Relaxed structures: Mg4Zn3O7

In Mg4Zn3O7, a fraction x of the Zn atoms was replaced by Cd. Every composition used one cell of 14 atoms with 3 of these sites, and the atoms and the lattice relaxed.

Mg4Zn3O7 (C2/m), relaxed in r2SCAN+rVV10:
{"group": "C2/m", "cell": {"a": 9.457, "b": 4.216, "c": 6.67, "beta": 97.95}, "sites": [["Mg", "4i", 0.0721, 0.5, 0.2136], ["Mg", "4i", 0.2128, 0.5, 0.6436], ["O", "2d", 0, 0.5, 0.5], ["O", "4i", 0.075, 0, 0.2156], ["O", "4i", 0.1394, 0.5, 0.9257], ["O", "4i", 0.218, 0, 0.6422], ["Zn", "2c", 0, 0, 0.5], ["Zn", "4i", 0.1427, 0, 0.9268]]}

Mg4Zn2CdO7 (C2/m), relaxed in PBE:
{"group": "C2/m", "cell": {"a": 9.829, "b": 4.378, "c": 6.844, "beta": 97.55}, "sites": [["Cd", "2c", 0, 0, 0.5], ["Mg", "4i", 0.0721, 0.5, 0.2053], ["Mg", "4i", 0.2146, 0.5, 0.6478], ["O", "2d", 0, 0.5, 0.5], ["O", "4i", 0.0809, 0, 0.1998], ["O", "4i", 0.1363, 0.5, 0.9191], ["O", "4i", 0.2288, 0, 0.6492], ["Zn", "4i", 0.1448, 0, 0.926]]}

Mg4Zn2CdO7 (C2/m), relaxed in r2SCAN+rVV10:
{"group": "C2/m", "cell": {"a": 9.663, "b": 4.315, "c": 6.751, "beta": 97.75}, "sites": [["Cd", "2c", 0, 0, 0.5], ["Mg", "4i", 0.0714, 0.5, 0.2055], ["Mg", "4i", 0.2151, 0.5, 0.6472], ["O", "2d", 0, 0.5, 0.5], ["O", "4i", 0.0794, 0, 0.1993], ["O", "4i", 0.1376, 0.5, 0.92], ["O", "4i", 0.229, 0, 0.6491], ["Zn", "4i", 0.1451, 0, 0.9261]]}

Mg4ZnCd2O7 (Cm), relaxed in PBE:
{"group": "Cm", "cell": {"a": 10.034, "b": 4.442, "c": 6.949, "beta": 97.47}, "sites": [["Cd", "2a", 0.1484, 0, 0.924], ["Cd", "2a", 0.4974, 0.5, 0.5076], ["Mg", "2a", 0.0734, 0.5, 0.2109], ["Mg", "2a", 0.212, 0.5, 0.6409], ["Mg", "2a", 0.2865, 0, 0.3511], ["Mg", "2a", 0.4247, 0, 0.7922], ["O", "2a", 0.0043, 0.5, 0.5025], ["O", "2a", 0.0774, 0, 0.2171], ["O", "2a", 0.126, 0.5, 0.9127], ["O", "2a", 0.2336, 0, 0.6301], ["O", "2a", 0.2734, 0.5, 0.3413], ["O", "2a", 0.3714, 0, 0.088], ["O", "2a", 0.4045, 0.5, 0.7987], ["Zn", "2a", 0.3668, 0.5, 0.0829]]}

Mg4ZnCd2O7 (Cm), relaxed in r2SCAN+rVV10:
{"group": "Cm", "cell": {"a": 9.853, "b": 4.386, "c": 6.855, "beta": 97.8}, "sites": [["Cd", "2a", 0.1474, 0, 0.9234], ["Cd", "2a", 0.4975, 0.5, 0.5071], ["Mg", "2a", 0.0729, 0.5, 0.2116], ["Mg", "2a", 0.2127, 0.5, 0.6396], ["Mg", "2a", 0.2865, 0, 0.3514], ["Mg", "2a", 0.4255, 0, 0.7921], ["O", "2a", 0.0038, 0.5, 0.5035], ["O", "2a", 0.0764, 0, 0.2167], ["O", "2a", 0.1296, 0.5, 0.9152], ["O", "2a", 0.2334, 0, 0.6301], ["O", "2a", 0.2734, 0.5, 0.3425], ["O", "2a", 0.371, 0, 0.0869], ["O", "2a", 0.4063, 0.5, 0.7988], ["Zn", "2a", 0.3636, 0.5, 0.081]]}

Mg4Cd3O7 (C2/m), relaxed in PBE:
{"group": "C2/m", "cell": {"a": 10.094, "b": 4.527, "c": 7.101, "beta": 98.15}, "sites": [["Cd", "2c", 0, 0, 0.5], ["Cd", "4i", 0.1436, 0, 0.923], ["Mg", "4i", 0.0735, 0.5, 0.2184], ["Mg", "4i", 0.2129, 0.5, 0.6386], ["O", "2d", 0, 0.5, 0.5], ["O", "4i", 0.0892, 0, 0.2216], ["O", "4i", 0.1258, 0.5, 0.9091], ["O", "4i", 0.2321, 0, 0.638]]}

Mg4Cd3O7 (C2/m), relaxed in r2SCAN+rVV10:
{"group": "C2/m", "cell": {"a": 9.942, "b": 4.464, "c": 7.001, "beta": 98.3}, "sites": [["Cd", "2c", 0, 0, 0.5], ["Cd", "4i", 0.1437, 0, 0.9228], ["Mg", "4i", 0.0736, 0.5, 0.2178], ["Mg", "4i", 0.2126, 0.5, 0.6383], ["O", "2d", 0, 0.5, 0.5], ["O", "4i", 0.0888, 0, 0.2213], ["O", "4i", 0.1264, 0.5, 0.9105], ["O", "4i", 0.2316, 0, 0.6378]]}
